Relaxed structures: MgGeO3

The amount of Ga in MgGeO3 was varied, by putting it in place of one Ge atom (6-fold site) in cells of 30 and 20 atoms. In each cell the atoms and the lattice relaxed.

Ga substituting for Ge (6-fold site) in MgGeO3 (Cm), 16.7% Ga, spin-polarized, relaxed in PBEsol (VASP):
30
Lattice="-1.4123 2.9883 5.7825 -6.3258 4.4816 -0.0139 -6.3264 -4.4826 -0.0144" pbc="T T T"
O -4.527 -1.404 0.706
O -10.868 -0.088 0.696
O -4.548 1.494 0.743
Ge -7.811 -1.495 1.105
Ge -1.467 -0.002 1.135
Ge -7.838 1.493 1.151
O -6.82 -2.982 1.446
O -6.836 -0.002 1.474
O -6.825 2.98 1.482
Ga -11.008 1.495 1.827
Ge -4.628 -0.005 1.879
Ge -4.632 2.993 1.884
O -9.093 -1.515 2.348
O -2.765 0.022 2.363
O -9.095 1.491 2.388
O -4.849 1.492 3.132
O -11.179 3.092 3.135
O -4.851 4.377 3.158
Mg -9.226 0.003 3.962
Mg -2.871 1.487 4.003
Mg -9.246 2.985 3.971
O -7.296 5.968 4.209
O -7.338 0.006 4.314
O -7.353 2.996 4.272
Mg -12.554 2.99 4.55
Mg -6.237 1.509 4.566
Mg -6.224 4.471 4.573
O -9.796 1.49 5.265
O -3.418 2.981 5.286
O -9.768 4.489 5.29

Ga substituting for Ge (6-fold site) in MgGeO3 (Cm), 25% Ga, spin-polarized, relaxed in PBEsol (VASP):
20
Lattice="-0.0005 5.9914 0.0006 1.4113 -0.0007 -5.7538 -6.3772 -1.4973 -0.0286" pbc="T T T"
O -3.177 1.572 -5.064
O -3.157 4.419 -5.059
Ge -0.107 0.001 -4.596
Ge -0.066 2.995 -4.621
O 0.899 1.493 -4.27
O 0.889 4.499 -4.254
Ga -3.299 0.001 -3.924
Ge -3.238 2.995 -3.891
O -1.371 0.005 -3.365
O -1.367 2.991 -3.401
O -3.466 1.575 -2.623
O -3.477 4.415 -2.623
Mg -1.499 1.491 -1.803
Mg -1.548 4.503 -1.806
O -5.949 -0.001 -1.521
O 0.372 4.491 -1.524
Mg -4.848 1.516 -1.231
Mg -4.855 4.472 -1.221
O -2.037 0.004 -0.488
O -1.986 2.994 -0.505
